MnPtTe2 (P-3m1)

The starting structure is that of MnTe (P6_3/mmc), with 1/2 of the Mn replaced by Pt in one ordered arrangement.

How was it computed?
PBE: plane-wave DFT (VASP), gave the structure
MACE-MPA-0: machine-learned potential, relaxed for itself

Computing times, on virtual CPUs of a shared server
Method | k-points | One run
PBE (VASP) | 10×10×4 | 2.7 min on 4 CPUs
MACE-MPA-0 | n/a | under 1 s on 1 CPU
One run is the wall time to compute the 8-atom cell from scratch, at fixed geometry with those k-points, plus any analysis of its bands, orbitals and charges, which differs between methods.

The density of states is a broadened average over interpolated bands, and can be 20% or more from the value at the Fermi level itself. The formation energy's elemental references include antiferromagnetic fcc Mn. Bulk MnPtTe2 was computed with one antiparallel order, which can lower its symmetry. At its relaxed geometry under PBE, the parallel order ends about 50 meV per magnetic atom higher, and no other order was tried. The k-mesh alone can make changes of about 3% in the density of states, so its trend here is hardly resolved.

What does the calculation predict?
Property | PBE | MACE-MPA-0
Formation energy (eV/atom) | −0.150 | −0.194
Volume per atom (Å³) | 22.12 | 22.88
Density of states within 0.4 eV of E_F (states/eV per atom) | 0.65 | n/a

It has no band gap in PBE, and the states at the Fermi level are mainly Mn d and Te p.

What is known of its stability?
At 0 K, MACE-MPA-0 finds almost no stiffness against one strain.

Where are the atoms?
The crystal is trigonal (P-3m1). Its 8-atom cell in extended XYZ format, in Å:
8
Lattice="2.1449 0 3.715 2.1449 0 -3.715 0 11.1043 0" pbc="T T T"
Mn 0 0 0
Mn 0 5.552 0
Te 2.145 1.354 -1.238
Te 2.145 4.199 1.238
Te 2.145 6.906 -1.238
Te 2.145 9.751 1.238
Pt 0 2.776 0
Pt 0 8.328 0